Trigonal BaSrRhSn from first principles

This crystal was modelled from BaSrRhGe (R3m) by replacing Ge by Sn.

We optimised the atoms and lattice with plane-wave r2SCAN in VASP, keeping the symmetry. For comparison we relaxed it with PBEsol (GPAW) and the machine-learned potential PET-OMat-S.

Computing times, on virtual CPUs of a shared AMD EPYC server
Method | k-points | One run
r2SCAN (VASP) | 9×9×9 | not given
r2SCAN (GPAW) | 9×9×9 | 13 min on 8 CPUs
PBEsol (GPAW) | 9×9×9 | 3.2 min on 8 CPUs
LAK (VASP) | 9×9×9 | not given
r2SCAN-L (VASP) | 9×9×9 | not given
PET-OMat-S | n/a | under 1 s on 1 CPU
PBEsol+DMFT (w2dynamics) | 8×8×8 | not given
One run is the wall time to compute the 4-atom cell from scratch, at fixed geometry with those k-points, plus any analysis of its bands, orbitals and charges, which differs between methods. DMFT's k-points and times are for primitive cells, which can have fewer atoms, and one run covers its bands and all the iterations of its loop.

The Fermi velocity is from interpolated bands, which at times puts it 10 to 20% too low. The density of states is a broadened average over interpolated bands, and can be 20% or more from the value at the Fermi level itself.

Trigonal, R3m (No. 160, hexagonal axes), with a = 4.601 Å, c = 26.040 Å
Sn 3a (0, 0, 0.2459)
Sr 3a (0, 0, 0.8350)
Rh 3a (0, 0, 0.5821)
Ba 3a (0, 0, 0.9987)

Property | Method and value
Formation energy (eV/atom) | r2SCAN gives −0.509, PBEsol gives −0.445, PET-OMat-S gives −0.455
Volume per atom (Å³) | r2SCAN gives 39.79, PBEsol gives 38.10, PET-OMat-S gives 40.48
Density of states at E_F (states/eV per atom) | r2SCAN gives 0.99, PBEsol gives 1.06
Mean Fermi velocity (10⁵ m/s) | r2SCAN gives 3.0, PBEsol gives 2.9

It has no band gap in r2SCAN. Dynamical mean-field theory (PBEsol+DMFT in w2dynamics; U = 4.5 eV and J = 0.67 eV on Rh d) describes the paramagnet at 600 K. Such results depend on U and J. The paramagnet is a Fermi liquid. It has a mass enhancement of 1.1 and no large unscreened d moment.

At 0 K, PET-OMat-S finds almost no stiffness against one strain.